Relaxed structures: Pb2Zn2SeTe3

In Pb2Zn2SeTe3, every Zn atom was replaced by Mg or Hg. Each began in the structure of Pb2Zn2SeTe3, and the atoms and the lattice relaxed within its symmetry.

Pb2Zn2SeTe3 (P-4m2), unstable to distortion according to a learned potential, relaxed in LAK (VASP):
{"group": "P-4m2", "cell": {"a": 4.489, "c": 14.485}, "sites": [["Pb", "2g", 0, 0.5, 0.1531], ["Se", "1d", 0, 0, 0.5], ["Te", "1a", 0, 0, 0], ["Te", "2f", 0.5, 0.5, 0.3077], ["Zn", "2g", 0, 0.5, 0.5879]]}

Pb2Mg2SeTe3 (P-4m2), unstable to distortion according to a learned potential, relaxed in PBEsol (Quantum ESPRESSO):
{"group": "P-4m2", "cell": {"a": 4.621, "c": 13.822}, "sites": [["Mg", "2g", 0, 0.5, 0.5892], ["Pb", "2g", 0, 0.5, 0.1487], ["Se", "1d", 0, 0, 0.5], ["Te", "1a", 0, 0, 0], ["Te", "2f", 0.5, 0.5, 0.2979]]}

Pb2Mg2SeTe3 (P-4m2), unstable to distortion according to a learned potential, relaxed in r2SCAN (VASP):
{"group": "P-4m2", "cell": {"a": 4.632, "c": 14.051}, "sites": [["Mg", "2g", 0, 0.5, 0.5892], ["Pb", "2g", 0, 0.5, 0.1492], ["Se", "1d", 0, 0, 0.5], ["Te", "1a", 0, 0, 0], ["Te", "2f", 0.5, 0.5, 0.2992]]}

Pb2Mg2SeTe3 (P-4m2), unstable to distortion according to a learned potential, relaxed in LAK (VASP):
{"group": "P-4m2", "cell": {"a": 4.677, "c": 14.29}, "sites": [["Mg", "2g", 0, 0.5, 0.5892], ["Pb", "2g", 0, 0.5, 0.1498], ["Se", "1d", 0, 0, 0.5], ["Te", "1a", 0, 0, 0], ["Te", "2f", 0.5, 0.5, 0.3003]]}

Pb2Mg2SeTe3 (P-4m2), unstable to distortion according to a learned potential, relaxed in MS1 (VASP):
{"group": "P-4m2", "cell": {"a": 4.627, "c": 14.101}, "sites": [["Mg", "2g", 0, 0.5, 0.5912], ["Pb", "2g", 0, 0.5, 0.1477], ["Se", "1d", 0, 0, 0.5], ["Te", "1a", 0, 0, 0], ["Te", "2f", 0.5, 0.5, 0.296]]}

Pb2Hg2SeTe3 (P-4m2), unstable to distortion according to a learned potential, relaxed in PBEsol (Quantum ESPRESSO):
{"group": "P-4m2", "cell": {"a": 4.623, "c": 14.284}, "sites": [["Hg", "2g", 0, 0.5, 0.5976], ["Pb", "2g", 0, 0.5, 0.1442], ["Se", "1d", 0, 0, 0.5], ["Te", "1a", 0, 0, 0], ["Te", "2f", 0.5, 0.5, 0.288]]}

Pb2Hg2SeTe3 (P-4m2), unstable to distortion according to a learned potential, relaxed in r2SCAN (VASP):
{"group": "P-4m2", "cell": {"a": 4.69, "c": 14.349}, "sites": [["Hg", "2g", 0, 0.5, 0.5976], ["Pb", "2g", 0, 0.5, 0.1447], ["Se", "1d", 0, 0, 0.5], ["Te", "1a", 0, 0, 0], ["Te", "2f", 0.5, 0.5, 0.2891]]}

Pb2Hg2SeTe3 (P-4m2), unstable to distortion according to a learned potential, relaxed in LAK (VASP):
{"group": "P-4m2", "cell": {"a": 4.808, "c": 14.491}, "sites": [["Hg", "2g", 0, 0.5, 0.5993], ["Pb", "2g", 0, 0.5, 0.144], ["Se", "1d", 0, 0, 0.5], ["Te", "1a", 0, 0, 0], ["Te", "2f", 0.5, 0.5, 0.2877]]}

Pb2Hg2SeTe3 (P-4m2), unstable to distortion according to a learned potential, relaxed in MS1 (VASP):
{"group": "P-4m2", "cell": {"a": 4.656, "c": 14.343}, "sites": [["Hg", "2g", 0, 0.5, 0.5995], ["Pb", "2g", 0, 0.5, 0.1446], ["Se", "1d", 0, 0, 0.5], ["Te", "1a", 0, 0, 0], ["Te", "2f", 0.5, 0.5, 0.2892]]}
